Relaxed structures: CdIn2S2Se2

In CdIn2S2Se2, one In atom in 10 (site 1 of 2) was replaced by Al or Pb. All runs used one cell of 35 atoms, in which the atoms and the lattice relaxed.

CdIn2S2Se2 (C2), relaxed in HSE06:
{"group": "C2", "cell": {"a": 8.209, "b": 11.412, "c": 5.835, "beta": 133.98}, "sites": [["Cd", "2a", 0, 0.0009, 0], ["In", "2a", 0, 0.4982, 0], ["In", "2b", 0, 0.7433, 0.5], ["S", "4c", 0.2437, 0.6276, 0.0015], ["Se", "4c", 0.2271, 0.3611, 0.4928]]}

CdIn2S2Se2 (C2), relaxed in r2SCAN+rVV10:
{"group": "C2", "cell": {"a": 8.121, "b": 11.291, "c": 5.754, "beta": 134.17}, "sites": [["Cd", "2a", 0, 0.0013, 0], ["In", "2a", 0, 0.4981, 0], ["In", "2b", 0, 0.7437, 0.5], ["S", "4c", 0.2478, 0.1305, 0.9826], ["Se", "4c", 0.2211, 0.3578, 0.4947]]}

Al substituting for In (site 1 of 2) in CdIn2S2Se2 (C2), 1 in 10, relaxed in HSE06:
{"group": "C2", "cell": {"a": 18.433, "b": 11.378, "c": 12.878, "beta": 134.19}, "sites": [["Al", "2a", 0, 0.9012, 0], ["Cd", "2a", 0, 0.4003, 0], ["Cd", "4c", 0.1016, 0.903, 0.8043], ["Cd", "4c", 0.2018, 0.3983, 0.6007], ["In", "2b", 0, 0.6437, 0.5], ["In", "4c", 0.0983, 0.3959, 0.798], ["In", "4c", 0.1018, 0.1403, 0.2971], ["In", "4c", 0.1946, 0.6461, 0.0932], ["In", "4c", 0.1999, 0.9002, 0.6017], ["S", "4c", 0.0438, 0.0181, 0.9081], ["S", "4c", 0.0465, 0.5275, 0.8903], ["S", "4c", 0.1488, 0.5254, 0.7027], ["S", "4c", 0.1537, 0.0315, 0.7019], ["S", "4c", 0.2479, 0.5285, 0.4926], ["Se", "4c", 0.0459, 0.2561, 0.405], ["Se", "4c", 0.0556, 0.7636, 0.3945], ["Se", "4c", 0.1344, 0.7718, 0.1891], ["Se", "4c", 0.1576, 0.2605, 0.1928], ["Se", "4c", 0.2432, 0.2599, 0.0064]]}

Al substituting for In (site 1 of 2) in CdIn2S2Se2 (C2), 1 in 10, relaxed in PBEsol:
{"group": "C2", "cell": {"a": 18.096, "b": 11.246, "c": 12.649, "beta": 134.25}, "sites": [["Al", "2a", 0, 0.9012, 0], ["Cd", "2a", 0, 0.4, 0], ["Cd", "4c", 0.1017, 0.9026, 0.804], ["Cd", "4c", 0.2013, 0.3989, 0.6002], ["In", "2b", 0, 0.6443, 0.5], ["In", "4c", 0.0983, 0.3957, 0.7979], ["In", "4c", 0.102, 0.1408, 0.2981], ["In", "4c", 0.1945, 0.6463, 0.093], ["In", "4c", 0.2001, 0.8999, 0.6018], ["S", "4c", 0.0403, 0.5309, 0.8832], ["S", "4c", 0.0495, 0.0216, 0.9143], ["S", "4c", 0.1479, 0.0351, 0.6952], ["S", "4c", 0.1548, 0.5294, 0.7099], ["S", "4c", 0.2417, 0.5323, 0.4851], ["Se", "4c", 0.045, 0.2525, 0.411], ["Se", "4c", 0.0567, 0.7597, 0.3892], ["Se", "4c", 0.1336, 0.7685, 0.1946], ["Se", "4c", 0.1584, 0.2566, 0.1876], ["Se", "4c", 0.2422, 0.2561, 0.0116]]}

Al substituting for In (site 1 of 2) in CdIn2S2Se2 (C2), 1 in 10, relaxed in r2SCAN:
{"group": "C2", "cell": {"a": 18.378, "b": 11.347, "c": 12.845, "beta": 134.31}, "sites": [["Al", "2a", 0, 0.9011, 0], ["Cd", "2a", 0, 0.4005, 0], ["Cd", "4c", 0.1018, 0.9034, 0.8044], ["Cd", "4c", 0.2016, 0.3986, 0.6002], ["In", "2b", 0, 0.644, 0.5], ["In", "4c", 0.0983, 0.3958, 0.7979], ["In", "4c", 0.1018, 0.1403, 0.2974], ["In", "4c", 0.1944, 0.6463, 0.0931], ["In", "4c", 0.2, 0.9001, 0.6017], ["S", "4c", 0.0443, 0.5286, 0.8876], ["S", "4c", 0.0457, 0.0188, 0.9105], ["S", "4c", 0.1509, 0.5265, 0.7052], ["S", "4c", 0.1518, 0.0328, 0.6995], ["S", "4c", 0.2456, 0.5299, 0.4895], ["Se", "4c", 0.0457, 0.2546, 0.4066], ["Se", "4c", 0.0557, 0.7625, 0.393], ["Se", "4c", 0.1341, 0.771, 0.1904], ["Se", "4c", 0.1577, 0.2591, 0.1914], ["Se", "4c", 0.2429, 0.2584, 0.0078]]}

Al substituting for In (site 1 of 2) in CdIn2S2Se2 (C2), 1 in 10, relaxed in r2SCAN+rVV10:
{"group": "C2", "cell": {"a": 18.201, "b": 11.255, "c": 12.744, "beta": 134.36}, "sites": [["Al", "2b", 0, 0.8989, 0.5], ["Cd", "2b", 0, 0.3995, 0.5], ["Cd", "4c", 0.102, 0.8965, 0.8995], ["Cd", "4c", 0.2012, 0.4009, 0.3029], ["In", "2a", 0, 0.1557, 0], ["In", "4c", 0.0984, 0.4044, 0.8988], ["In", "4c", 0.1018, 0.6594, 0.406], ["In", "4c", 0.1943, 0.1534, 0.7954], ["In", "4c", 0.2001, 0.8999, 0.2986], ["S", "4c", 0.0417, 0.27, 0.6991], ["S", "4c", 0.0483, 0.7796, 0.6829], ["S", "4c", 0.1494, 0.7657, 0.1025], ["S", "4c", 0.1534, 0.2718, 0.0983], ["S", "4c", 0.2428, 0.2681, 0.4998], ["Se", "4c", 0.0451, 0.5472, 0.1817], ["Se", "4c", 0.0563, 0.0394, 0.2214], ["Se", "4c", 0.1337, 0.0306, 0.5748], ["Se", "4c", 0.1583, 0.5428, 0.6267], ["Se", "4c", 0.2424, 0.5438, 0.9752]]}

Pb substituting for In (site 1 of 2) in CdIn2S2Se2 (C2), 1 in 10, spin-polarized, relaxed in HSE06:
{"group": "C2", "cell": {"a": 18.637, "b": 11.452, "c": 13.03, "beta": 134.07}, "sites": [["Cd", "2a", 0, 0.4018, 0], ["Cd", "4c", 0.0981, 0.8981, 0.7968], ["Cd", "4c", 0.1984, 0.4038, 0.5994], ["In", "2b", 0, 0.643, 0.5], ["In", "4c", 0.0981, 0.1465, 0.3027], ["In", "4c", 0.1018, 0.4006, 0.8022], ["In", "4c", 0.1997, 0.8961, 0.598], ["In", "4c", 0.2063, 0.6399, 0.1081], ["Pb", "2a", 0, 0.8954, 0], ["S", "4c", 0.053, 0.0359, 0.8981], ["S", "4c", 0.056, 0.5279, 0.9038], ["S", "4c", 0.1475, 0.0224, 0.6913], ["S", "4c", 0.1493, 0.5301, 0.704], ["S", "4c", 0.2454, 0.0267, 0.4988], ["Se", "4c", 0.042, 0.2671, 0.4046], ["Se", "4c", 0.0566, 0.7583, 0.3955], ["Se", "4c", 0.1544, 0.2624, 0.1976], ["Se", "4c", 0.155, 0.7511, 0.2215], ["Se", "4c", 0.2448, 0.2623, 0.0028]]}

Pb substituting for In (site 1 of 2) in CdIn2S2Se2 (C2), 1 in 10, spin-polarized, relaxed in PBEsol:
{"group": "C2", "cell": {"a": 18.273, "b": 11.307, "c": 12.782, "beta": 134.14}, "sites": [["Cd", "2a", 0, 0.4018, 0], ["Cd", "4c", 0.0982, 0.8983, 0.7973], ["Cd", "4c", 0.1992, 0.403, 0.6002], ["In", "2b", 0, 0.6432, 0.5], ["In", "4c", 0.0979, 0.1471, 0.3022], ["In", "4c", 0.1018, 0.4005, 0.802], ["In", "4c", 0.1994, 0.8958, 0.598], ["In", "4c", 0.2062, 0.6404, 0.1083], ["Pb", "2a", 0, 0.8961, 0], ["S", "4c", 0.0499, 0.532, 0.8965], ["S", "4c", 0.0596, 0.0404, 0.9056], ["S", "4c", 0.141, 0.0264, 0.6837], ["S", "4c", 0.1556, 0.5337, 0.711], ["S", "4c", 0.2486, 0.5305, 0.4941], ["Se", "4c", 0.0411, 0.263, 0.4102], ["Se", "4c", 0.0574, 0.7544, 0.3897], ["Se", "4c", 0.1535, 0.7468, 0.2266], ["Se", "4c", 0.1555, 0.2583, 0.1917], ["Se", "4c", 0.2437, 0.2583, 0.0083]]}

Pb substituting for In (site 1 of 2) in CdIn2S2Se2 (C2), 1 in 10, spin-polarized, relaxed in r2SCAN:
{"group": "C2", "cell": {"a": 18.568, "b": 11.421, "c": 12.99, "beta": 134.2}, "sites": [["Cd", "2a", 0, 0.4021, 0], ["Cd", "4c", 0.0979, 0.8982, 0.7966], ["Cd", "4c", 0.199, 0.4037, 0.6003], ["In", "2b", 0, 0.6429, 0.5], ["In", "4c", 0.0979, 0.1469, 0.3026], ["In", "4c", 0.1019, 0.4008, 0.8022], ["In", "4c", 0.1996, 0.8958, 0.5979], ["In", "4c", 0.2064, 0.64, 0.1084], ["Pb", "2a", 0, 0.8961, 0], ["S", "4c", 0.0538, 0.5293, 0.9011], ["S", "4c", 0.0558, 0.038, 0.9009], ["S", "4c", 0.145, 0.0236, 0.6882], ["S", "4c", 0.1517, 0.5315, 0.707], ["S", "4c", 0.2473, 0.0276, 0.501], ["Se", "4c", 0.0418, 0.2659, 0.4064], ["Se", "4c", 0.0569, 0.7566, 0.3938], ["Se", "4c", 0.1546, 0.7491, 0.223], ["Se", "4c", 0.1546, 0.2609, 0.1959], ["Se", "4c", 0.2446, 0.2611, 0.0044]]}

Pb substituting for In (site 1 of 2) in CdIn2S2Se2 (C2), 1 in 10, spin-polarized, relaxed in r2SCAN+rVV10:
{"group": "C2", "cell": {"a": 18.394, "b": 11.326, "c": 12.879, "beta": 134.36}, "sites": [["Cd", "2a", 0, 0.4023, 0], ["Cd", "4c", 0.0977, 0.8986, 0.7965], ["Cd", "4c", 0.1995, 0.4033, 0.6011], ["In", "2b", 0, 0.6431, 0.5], ["In", "4c", 0.0979, 0.1473, 0.3024], ["In", "4c", 0.1017, 0.4008, 0.802], ["In", "4c", 0.1995, 0.8958, 0.5981], ["In", "4c", 0.2063, 0.6404, 0.1081], ["Pb", "2a", 0, 0.8968, 0], ["S", "4c", 0.0509, 0.5312, 0.8972], ["S", "4c", 0.0588, 0.0402, 0.9047], ["S", "4c", 0.1422, 0.0255, 0.6845], ["S", "4c", 0.1545, 0.5331, 0.7106], ["S", "4c", 0.2499, 0.0289, 0.5041], ["Se", "4c", 0.0413, 0.2637, 0.4084], ["Se", "4c", 0.0575, 0.7545, 0.3919], ["Se", "4c", 0.1534, 0.7469, 0.224], ["Se", "4c", 0.1552, 0.2587, 0.1936], ["Se", "4c", 0.2441, 0.2594, 0.0065]]}
